Relaxed structures: V2AlO4

In V2AlO4, one V atom in 8 (6-fold site) was replaced by Ti or Mn. All runs used one cell of 28 atoms, in which the atoms and the lattice relaxed.

V2AlO4 (Imma), spin-polarized, relaxed in r2SCAN (VASP):
{"group": "Imma", "cell": {"a": 5.769, "b": 5.773, "c": 8.641}, "sites": [["Al", "4b", 0, 0, 0.5], ["O", "8h", 0, 0.0009, 0.72], ["O", "8i", 0.2225, 0.25, 0.5089], ["V", "4d", 0.25, 0.25, 0.75], ["V", "4e", 0, 0.25, 0.1273]]}

V2AlO4 (Imma), spin-polarized, relaxed in PBEsol (Quantum ESPRESSO):
{"group": "Imma", "cell": {"a": 5.723, "b": 5.77, "c": 8.58}, "sites": [["Al", "4c", 0.25, 0.25, 0.25], ["O", "8h", 0, 0.0285, 0.2609], ["O", "8i", 0.2464, 0.25, 0.4728], ["V", "4b", 0, 0, 0.5], ["V", "4e", 0, 0.25, 0.8715]]}

Ti substituting for V (6-fold site) in V2AlO4 (Imma), 1 in 8, spin-polarized, relaxed in r2SCAN (VASP):
{"group": "P2/m", "cell": {"a": 5.808, "b": 5.761, "c": 8.654, "beta": 90.45}, "sites": [["Al", "4o", 0.2504, 0.251, 0.7515], ["O", "2m", 0.0244, 0, 0.7384], ["O", "2m", 0.4675, 0, 0.7418], ["O", "2n", 0.0308, 0.5, 0.7593], ["O", "2n", 0.4709, 0.5, 0.7601], ["O", "4o", 0.2452, 0.247, 0.5303], ["O", "4o", 0.2499, 0.2509, 0.9704], ["Ti", "1c", 0, 0, 0.5], ["V", "1b", 0, 0.5, 0], ["V", "1e", 0.5, 0.5, 0], ["V", "1g", 0.5, 0, 0.5], ["V", "2m", 0.2508, 0, 0.1247], ["V", "2n", 0.252, 0.5, 0.3743]]}

Ti substituting for V (6-fold site) in V2AlO4 (Imma), 1 in 8, spin-polarized, relaxed in PBEsol (Quantum ESPRESSO):
{"group": "P2/m", "cell": {"a": 5.896, "b": 5.696, "c": 8.457, "beta": 90.55}, "sites": [["Al", "4o", 0.2544, 0.2494, 0.7486], ["O", "2m", 0.038, 0, 0.7397], ["O", "2m", 0.4692, 0, 0.7412], ["O", "2n", 0.0373, 0.5, 0.7583], ["O", "2n", 0.4677, 0.5, 0.7592], ["O", "4o", 0.25, 0.2547, 0.9754], ["O", "4o", 0.2506, 0.2448, 0.5227], ["Ti", "1b", 0, 0.5, 0], ["V", "1c", 0, 0, 0.5], ["V", "1e", 0.5, 0.5, 0], ["V", "1g", 0.5, 0, 0.5], ["V", "2m", 0.2424, 0, 0.1396], ["V", "2n", 0.249, 0.5, 0.3602]]}

Mn substituting for V (6-fold site) in V2AlO4 (Imma), 1 in 8, spin-polarized, relaxed in r2SCAN (VASP):
{"group": "P2/m", "cell": {"a": 5.838, "b": 5.805, "c": 8.551, "beta": 90.2}, "sites": [["Al", "4o", 0.2508, 0.2493, 0.7502], ["Mn", "1b", 0, 0.5, 0], ["O", "2m", 0.0283, 0, 0.7437], ["O", "2m", 0.4718, 0, 0.7424], ["O", "2n", 0.0305, 0.5, 0.7506], ["O", "2n", 0.4719, 0.5, 0.7551], ["O", "4o", 0.2509, 0.2461, 0.5273], ["O", "4o", 0.2559, 0.2484, 0.9711], ["V", "1c", 0, 0, 0.5], ["V", "1e", 0.5, 0.5, 0], ["V", "1g", 0.5, 0, 0.5], ["V", "2m", 0.2512, 0, 0.1214], ["V", "2n", 0.2507, 0.5, 0.3773]]}

Mn substituting for V (6-fold site) in V2AlO4 (Imma), 1 in 8, spin-polarized, relaxed in PBEsol (Quantum ESPRESSO):
{"group": "P2/m", "cell": {"a": 5.889, "b": 5.711, "c": 8.455, "beta": 90.1}, "sites": [["Al", "4o", 0.25, 0.2502, 0.7492], ["Mn", "1c", 0, 0, 0.5], ["O", "2m", 0.0331, 0, 0.7451], ["O", "2m", 0.4685, 0, 0.7415], ["O", "2n", 0.032, 0.5, 0.7574], ["O", "2n", 0.4676, 0.5, 0.7601], ["O", "4o", 0.2506, 0.2563, 0.9758], ["O", "4o", 0.2578, 0.2484, 0.5234], ["V", "1b", 0, 0.5, 0], ["V", "1e", 0.5, 0.5, 0], ["V", "1g", 0.5, 0, 0.5], ["V", "2m", 0.249, 0, 0.1349], ["V", "2n", 0.2545, 0.5, 0.3641]]}
